Relaxed structures: Ni2CuInSb

One point defect at a time was put into Ni2CuInSb: In-on-Sb antisite; C interstitial. The perfect cell has 30 atoms. Its lattice was held, and the atoms relaxed.

A neutral In-on-Sb antisite in Ni2CuInSb (P3m1), 30-atom cell, relaxed in PBEsol (VASP):
{"group": "P31m", "cell": {"a": 7.197, "c": 10.419}, "sites": [["Cu", "3c", 0, 0.6608, 0.1203], ["Cu", "3c", 0, 0.6685, 0.6226], ["In", "1a", 0, 0, 0.7666], ["In", "3c", 0, 0.3224, 0.9943], ["In", "3c", 0, 0.3329, 0.4965], ["Ni", "3c", 0, 0.3332, 0.2405], ["Ni", "3c", 0, 0.3398, 0.7404], ["Ni", "3c", 0, 0.6622, 0.87], ["Ni", "3c", 0, 0.6662, 0.3692], ["Sb", "1a", 0, 0, 0.2736], ["Sb", "2b", "1/3", "2/3", 0.2728], ["Sb", "2b", "1/3", "2/3", 0.7764]]}

A neutral C interstitial in Ni2CuInSb (P3m1), 30-atom cell, relaxed in PBEsol (VASP):
31
Lattice="6.2324 -3.5983 0 0 -7.1966 0 0 0 -10.4188" pbc="T T T"
In 4.212 -7.229 -10.387
Ni 4.252 -4.821 -9.154
Ni 2.146 -1.272 -9.154
Ni 0.068 -4.837 -9.079
Sb 4.232 -9.626 -8.207
Sb 2.339 -6.148 -8.167
Sb 0.065 -2.45 -8.207
Ni 0.109 -7.243 -7.823
Ni 2.172 -3.669 -7.823
Ni 4.587 -7.446 -7.104
Cu 0.524 -5.101 -6.582
Cu 4.227 -4.774 -6.605
Cu 2.093 -1.274 -6.605
C 5.397 -7.913 -5.561
In 6.221 -3.766 -5.222
In 2.217 -3.504 -5.222
In 3.396 -6.758 -5.062
Ni 6.179 -8.365 -4.048
Ni 4.121 -4.68 -3.82
Ni 1.959 -1.228 -3.82
Sb 4.109 -9.54 -2.863
Sb 6.161 -5.985 -2.863
Ni 6.171 -10.755 -2.586
Sb 2.013 -5.96 -2.551
Ni 2.013 -3.565 -2.586
Ni 4.106 -7.168 -2.534
Cu 6.185 -8.369 -1.305
Cu 4.196 -4.797 -1.276
Cu 2.097 -1.235 -1.276
In 0.052 -7.196 -0.024
In 2.103 -3.643 -0.024
